Crystal record: MnFe3CoNi (Amm2)

MnFe3CoNi was modelled from MnFe3PdNi (Pm; itself made from Fe2Ni by substitution) by replacing Pd by Co.

How was it computed?
We optimised the atoms and lattice with plane-wave PBEsol in VASP, keeping the symmetry.

Computing times, on virtual CPUs of a shared Intel Xeon server
Method | k-points | One run
PBEsol (VASP) | 9×13×6 | 2.8 min on 8 CPUs
One run is the wall time to compute the 6-atom cell from scratch, at fixed geometry with those k-points, plus any analysis of its bands, orbitals and charges, which differs between methods.

The formation energy's elemental references include antiferromagnetic fcc Mn. The density of states is a broadened average over interpolated bands, and can be 20% or more from the value at the Fermi level itself. Bulk MnFe3CoNi was computed with parallel spins. At its relaxed geometry under PBEsol, the lower of two antiparallel starts ends about 20 meV per magnetic atom higher, and no other order was tried.

What does the calculation predict?
Formation energy (eV/atom): PBEsol gives 0.091
Spin moment per atom (μB): PBEsol gives 1.80
Volume per atom (Å³): PBEsol gives 10.84
Density of states at E_F (states/eV per atom): PBEsol gives 1.48

It has no band gap in PBEsol. Local-orbital PBEsol in the program CP2K has no result, as it didn't converge within the allowed steps. r2SCAN in the program VASP has no result, as its relaxation didn't settle in 14 steps.

What is known of its stability?
In PBEsol it is unstable against its elements.

Where are the atoms?
Orthorhombic, Amm2 (No. 38), with a = 2.842 Å, b = 3.923 Å, c = 11.671 Å
Mn 2b (1/2, 0, 0.1673)
Fe 2b (1/2, 0, 0.8325), 2a (0, 0, 0.6644), 2a (0, 0, 0.3361)
Ni 2a (0, 0, 0.0002)
Co 2b (1/2, 0, 0.4995)